Relaxed structures: Pt4Pd5In4

One point defect at a time was put into Pt4Pd5In4: Pd vacancy (site 3 of 3); Pt vacancy (site 1 of 2); Pd-on-Pt antisite (site 1 of 2). The perfect cell has 26 atoms. Its lattice was held, and the atoms relaxed.

A neutral Pd vacancy (site 3 of 3) in Pt4Pd5In4 (P-1), 26-atom cell, relaxed in r2SCAN:
25
Lattice="-5.0971 5.0927 -2.06 -5.096 -5.0929 2.0566 0.0027 -0.0007 8.2315" pbc="T T T"
Pd -10.161 0.002 0.013
Pt -3.993 0.892 -0.014
In -7.836 1.389 -0.009
Pd -5.7 3.152 -0.009
In -6.469 -2.802 2.017
Pt -4.219 -1.119 2.051
Pd -8.223 -0.612 2.055
Pd -1.958 0.588 2.059
Pt -6.004 1.124 2.053
In -3.74 2.74 2.061
Pd -4.504 -3.131 4.123
Pt -6.207 -0.9 4.109
Pd -10.177 0 4.098
Pt -3.973 0.884 4.129
In -7.835 1.358 4.119
Pd -5.694 3.157 4.118
In -2.341 -1.298 4.17
In -6.465 -2.792 6.21
Pt -4.207 -1.097 6.177
Pd -8.239 -0.589 6.173
Pt -5.963 1.102 6.17
In -3.719 2.712 6.169
Pd -4.521 -3.146 8.226
In -2.336 -1.278 8.173
Pt -6.232 -0.914 8.232

A neutral Pd vacancy (site 3 of 3) in Pt4Pd5In4 (P-1), 26-atom cell, relaxed in PBEsol:
25
Lattice="-5.0718 5.0673 -2.0414 -5.0708 -5.0672 2.0391 0.0019 -0.0009 8.1588" pbc="T T T"
Pd -10.107 0.002 0.016
Pt -3.984 0.873 -0.01
In -7.803 1.401 -0.005
Pd -5.654 3.134 -0.007
In -6.452 -2.8 1.992
Pt -4.21 -1.111 2.034
Pd -8.177 -0.589 2.034
Pd -1.952 0.566 2.041
Pt -5.959 1.113 2.037
In -3.703 2.733 2.042
Pd -4.504 -3.113 4.086
In -2.321 -1.3 4.141
Pt -6.179 -0.889 4.073
Pd -10.121 -0.002 4.06
Pt -3.968 0.86 4.088
In -7.803 1.367 4.08
Pd -5.639 3.134 4.081
Pt -4.206 -1.093 6.121
Pd -8.194 -0.568 6.123
Pt -5.928 1.094 6.115
In -3.693 2.703 6.115
In -6.45 -2.793 6.165
In -2.316 -1.281 8.094
Pd -4.509 -3.125 8.154
Pt -6.194 -0.891 8.16

A neutral Pt vacancy (site 1 of 2) in Pt4Pd5In4 (P-1), 26-atom cell, relaxed in r2SCAN:
25
Lattice="-5.0971 5.0927 -2.06 -5.096 -5.0929 2.0566 0.0027 -0.0007 8.2315" pbc="T T T"
In -7.82 1.34 -0.033
Pd -5.725 3.137 -0.033
In -6.395 -2.718 2.019
Pd -8.229 -0.651 2.021
In -3.782 2.692 1.985
Pt -4.2 -1.07 2.093
Pd -1.934 0.659 2.056
Pt -5.991 1.108 2.078
Pd -4.477 -3.187 4.109
In -2.323 -1.365 4.109
Pt -6.246 -0.922 4.12
Pd -10.162 -0.014 4.115
Pt -3.971 0.887 4.112
In -7.835 1.352 4.143
Pd -5.712 3.138 4.15
Pt -4.202 -1.14 6.132
Pt -5.962 1.05 6.146
In -6.464 -2.729 6.207
Pd -8.264 -0.631 6.208
Pd -1.939 0.607 6.175
In -3.794 2.662 6.253
Pd -4.491 -3.123 8.231
In -2.488 -1.153 8.238
Pt -6.073 -0.793 8.218
Pd -0.013 -0.017 8.231

A neutral Pt vacancy (site 1 of 2) in Pt4Pd5In4 (P-1), 26-atom cell, relaxed in PBEsol:
25
Lattice="-5.0718 5.0673 -2.0414 -5.0708 -5.0672 2.0391 0.0019 -0.0009 8.1588" pbc="T T T"
In -7.792 1.352 -0.031
Pd -5.682 3.12 -0.033
In -6.386 -2.717 2.005
Pd -8.186 -0.617 2.006
Pd -1.925 0.628 2.046
In -3.747 2.68 1.962
Pt -4.193 -1.069 2.074
Pt -5.947 1.097 2.06
Pd -4.478 -3.161 4.075
In -2.305 -1.373 4.076
Pt -6.212 -0.902 4.083
Pd -10.109 -0.016 4.079
Pt -3.96 0.868 4.077
In -7.803 1.361 4.106
Pd -5.658 3.119 4.113
In -6.446 -2.723 6.15
Pt -4.199 -1.124 6.08
Pd -1.925 0.579 6.112
Pt -5.925 1.053 6.095
Pd -5.083 5.049 6.117
Pd -8.218 -0.61 6.152
In -3.752 2.654 6.201
Pt -6.049 -0.78 8.149
Pd -4.492 -3.103 8.157
In -2.464 -1.17 8.164

A neutral Pd-on-Pt antisite (site 1 of 2) in Pt4Pd5In4 (P-1), 26-atom cell, relaxed in r2SCAN:
26
Lattice="-5.0971 5.0927 -2.06 -5.096 -5.0929 2.0566 0.0027 -0.0007 8.2315" pbc="T T T"
Pd -0.007 0.002 -0.001
Pd -3.964 0.902 -0.002
In -7.837 1.352 -0.004
Pd -5.697 3.146 -0.004
In -6.445 -2.741 2.054
Pt -4.211 -1.114 2.06
Pd -8.242 -0.612 2.052
Pd -1.952 0.602 2.059
Pt -5.98 1.109 2.061
In -3.747 2.743 2.06
Pd -4.5 -3.156 4.114
In -2.345 -1.361 4.115
Pt -6.215 -0.886 4.117
Pd -10.188 -0.001 4.114
Pt -3.981 0.872 4.114
In -7.843 1.355 4.114
Pd -5.689 3.142 4.115
In -6.454 -2.744 6.173
Pt -4.21 -1.122 6.17
Pd -8.241 -0.588 6.176
Pd -1.949 0.595 6.171
Pt -5.974 1.11 6.165
In -3.747 2.743 6.17
Pd -4.503 -3.135 8.232
In -2.358 -1.344 8.232
Pt -6.198 -0.876 8.225

A neutral Pd-on-Pt antisite (site 1 of 2) in Pt4Pd5In4 (P-1), 26-atom cell, relaxed in PBEsol:
26
Lattice="-5.0718 5.0673 -2.0414 -5.0708 -5.0672 2.0391 0.0019 -0.0009 8.1588" pbc="T T T"
Pd -0.005 0.001 -0.001
Pd -3.948 0.882 -0.001
In -7.807 1.362 -0.004
Pd -5.649 3.127 -0.004
In -6.431 -2.736 2.036
Pt -4.205 -1.105 2.042
Pd -8.197 -0.583 2.034
Pd -1.945 0.576 2.043
Pt -5.937 1.101 2.042
In -3.713 2.734 2.038
Pd -4.499 -3.133 4.079
In -2.326 -1.369 4.079
Pt -6.182 -0.869 4.08
Pd -10.137 -0.002 4.078
Pt -3.966 0.856 4.079
In -7.811 1.363 4.079
Pd -5.64 3.121 4.08
In -6.437 -2.738 6.12
Pt -4.204 -1.111 6.116
Pd -8.197 -0.567 6.122
Pd -1.942 0.569 6.114
Pt -5.933 1.102 6.113
In -3.712 2.734 6.119
Pd -4.502 -3.117 8.159
In -2.341 -1.35 8.159
Pt -6.165 -0.858 8.154
